Relaxed structures: AgAlTe2

Biaxial strain was applied to AgAlTe2 in the (110) plane. Positive strain is tensile. The atoms and the rest of the lattice relaxed, so that the only stress is the imposed one.

AgAlTe2 (I-42d), relaxed in AM05 (VASP):
{"group": "I-42d", "cell": {"a": 6.306, "c": 12.155}, "sites": [["Ag", "4a", 0, 0, 0], ["Al", "4b", 0, 0, 0.5], ["Te", "8d", 0.234, 0.75, 0.625]]}

AgAlTe2 (I-42d), -1.6% biaxial strain in the (110) plane, relaxed in r2SCAN (our DFT code):
{"group": "Fdd2", "cell": {"a": 8.872, "b": 9.152, "c": 11.904}, "sites": [["Ag", "8a", 0, 0, 0.2471], ["Al", "8a", 0, 0, 0.7494], ["Te", "16b", 0.01, 0.2616, 0.1268]]}

AgAlTe2 (I-42d), -1.6% biaxial strain in the (110) plane, relaxed in PBEsol (our DFT code):
{"group": "Fdd2", "cell": {"a": 8.742, "b": 9.022, "c": 11.916}, "sites": [["Ag", "8a", 0, 0, 0.2475], ["Al", "8a", 0, 0, 0.749], ["Te", "16b", 0.0073, 0.2582, 0.1268]]}

AgAlTe2 (I-42d), -1.6% biaxial strain in the (110) plane, relaxed in AM05 (VASP):
{"group": "Fdd2", "cell": {"a": 8.775, "b": 9.047, "c": 11.962}, "sites": [["Ag", "8a", 0, 0, 0.2476], ["Al", "8a", 0, 0, 0.7491], ["Te", "16b", 0.0074, 0.2584, 0.1266]]}

AgAlTe2 (I-42d), -1.6% biaxial strain in the (110) plane, relaxed in r2SCAN+D3(BJ) (our DFT code):
{"group": "Fdd2", "cell": {"a": 8.819, "b": 9.104, "c": 11.826}, "sites": [["Ag", "8a", 0, 0, 0.2532], ["Al", "8a", 0, 0, 0.7505], ["Te", "16b", 0.0096, 0.2387, 0.8731]]}

AgAlTe2 (I-42d), -0.8% biaxial strain in the (110) plane, relaxed in r2SCAN (our DFT code):
{"group": "Fdd2", "cell": {"a": 8.944, "b": 9.083, "c": 12.001}, "sites": [["Ag", "8a", 0, 0, 0.2486], ["Al", "8a", 0, 0, 0.7497], ["Te", "16b", 0.0105, 0.2613, 0.1258]]}

AgAlTe2 (I-42d), -0.8% biaxial strain in the (110) plane, relaxed in PBEsol (our DFT code):
{"group": "Fdd2", "cell": {"a": 8.813, "b": 8.952, "c": 12.013}, "sites": [["Ag", "8a", 0, 0, 0.2488], ["Al", "8a", 0, 0, 0.7495], ["Te", "16b", 0.0076, 0.258, 0.1259]]}

AgAlTe2 (I-42d), -0.8% biaxial strain in the (110) plane, relaxed in AM05 (VASP):
{"group": "Fdd2", "cell": {"a": 8.846, "b": 8.981, "c": 12.059}, "sites": [["Ag", "8a", 0, 0, 0.2512], ["Al", "8a", 0, 0, 0.7504], ["Te", "16b", 0.0077, 0.2418, 0.8742]]}

AgAlTe2 (I-42d), -0.8% biaxial strain in the (110) plane, relaxed in r2SCAN+D3(BJ) (our DFT code):
{"group": "Fdd2", "cell": {"a": 8.891, "b": 9.032, "c": 11.922}, "sites": [["Ag", "8a", 0, 0, 0.2516], ["Al", "8a", 0, 0, 0.7502], ["Te", "16b", 0.0101, 0.239, 0.8741]]}

AgAlTe2 (I-42d), +0.8% biaxial strain in the (110) plane, relaxed in r2SCAN (our DFT code):
{"group": "Fdd2", "cell": {"a": 8.952, "b": 9.088, "c": 12.194}, "sites": [["Ag", "8a", 0, 0, 0.0013], ["Al", "8a", 0, 0, 0.5003], ["Te", "16b", 0.0107, 0.2386, 0.6242]]}

AgAlTe2 (I-42d), +0.8% biaxial strain in the (110) plane, relaxed in PBEsol (our DFT code):
{"group": "Fdd2", "cell": {"a": 8.82, "b": 8.956, "c": 12.207}, "sites": [["Ag", "8a", 0, 0, 0.9988], ["Al", "8a", 0, 0, 0.4996], ["Te", "16b", 0.0076, 0.2581, 0.8758]]}

AgAlTe2 (I-42d), +0.8% biaxial strain in the (110) plane, relaxed in AM05 (VASP):
{"group": "Fdd2", "cell": {"a": 8.857, "b": 8.989, "c": 12.253}, "sites": [["Ag", "8a", 0, 0, 0.001], ["Al", "8a", 0, 0, 0.5004], ["Te", "16b", 0.0078, 0.2417, 0.6243]]}

AgAlTe2 (I-42d), +0.8% biaxial strain in the (110) plane, relaxed in r2SCAN+D3(BJ) (our DFT code):
{"group": "Fdd2", "cell": {"a": 8.897, "b": 9.035, "c": 12.115}, "sites": [["Ag", "8a", 0, 0, 0.0015], ["Al", "8a", 0, 0, 0.5002], ["Te", "16b", 0.0103, 0.2389, 0.6242]]}

AgAlTe2 (I-42d), +1.6% biaxial strain in the (110) plane, relaxed in r2SCAN (our DFT code):
{"group": "Fdd2", "cell": {"a": 8.891, "b": 9.16, "c": 12.291}, "sites": [["Ag", "8a", 0, 0, 0.9975], ["Al", "8a", 0, 0, 0.4995], ["Te", "16b", 0.0104, 0.262, 0.8765]]}

AgAlTe2 (I-42d), +1.6% biaxial strain in the (110) plane, relaxed in PBEsol (our DFT code):
{"group": "Fdd2", "cell": {"a": 8.758, "b": 9.027, "c": 12.304}, "sites": [["Ag", "8a", 0, 0, 0.0024], ["Al", "8a", 0, 0, 0.5006], ["Te", "16b", 0.0073, 0.2415, 0.6235]]}

AgAlTe2 (I-42d), +1.6% biaxial strain in the (110) plane, relaxed in AM05 (VASP):
{"group": "Fdd2", "cell": {"a": 8.8, "b": 9.06, "c": 12.351}, "sites": [["Ag", "8a", 0, 0, 0.9979], ["Al", "8a", 0, 0, 0.4993], ["Te", "16b", 0.0076, 0.2587, 0.8764]]}

AgAlTe2 (I-42d), +1.6% biaxial strain in the (110) plane, relaxed in r2SCAN+D3(BJ) (our DFT code):
{"group": "Fdd2", "cell": {"a": 8.834, "b": 9.106, "c": 12.211}, "sites": [["Ag", "8a", 0, 0, 0.9971], ["Al", "8a", 0, 0, 0.4996], ["Te", "16b", 0.0099, 0.2617, 0.8766]]}

AgAlTe2 (I-42d), +1.6% biaxial strain in the (110) plane, other dimensions held, relaxed in r2SCAN (our DFT code):
{"group": "Fdd2", "cell": {"a": 9.016, "b": 9.16, "c": 12.291}, "sites": [["Ag", "8a", 0, 0, 0.9989], ["Al", "8a", 0, 0, 0.4996], ["Te", "16b", 0.0112, 0.2619, 0.8757]]}

AgAlTe2 (I-42d), +1.6% biaxial strain in the (110) plane, other dimensions held, relaxed in PBEsol (our DFT code):
{"group": "Fdd2", "cell": {"a": 8.884, "b": 9.027, "c": 12.304}, "sites": [["Ag", "8a", 0, 0, 0.0011], ["Al", "8a", 0, 0, 0.5004], ["Te", "16b", 0.0079, 0.2416, 0.6242]]}

AgAlTe2 (I-42d), +1.6% biaxial strain in the (110) plane, other dimensions held, relaxed in AM05 (VASP):
{"group": "Fdd2", "cell": {"a": 8.917, "b": 9.06, "c": 12.351}, "sites": [["Ag", "8a", 0, 0, 0.999], ["Al", "8a", 0, 0, 0.4996], ["Te", "16b", 0.0081, 0.2587, 0.8757]]}

AgAlTe2 (I-42d), +1.6% biaxial strain in the (110) plane, other dimensions held, relaxed in r2SCAN+D3(BJ) (our DFT code):
{"group": "Fdd2", "cell": {"a": 8.963, "b": 9.106, "c": 12.211}, "sites": [["Ag", "8a", 0, 0, 0.9987], ["Al", "8a", 0, 0, 0.4997], ["Te", "16b", 0.0108, 0.2616, 0.8758]]}
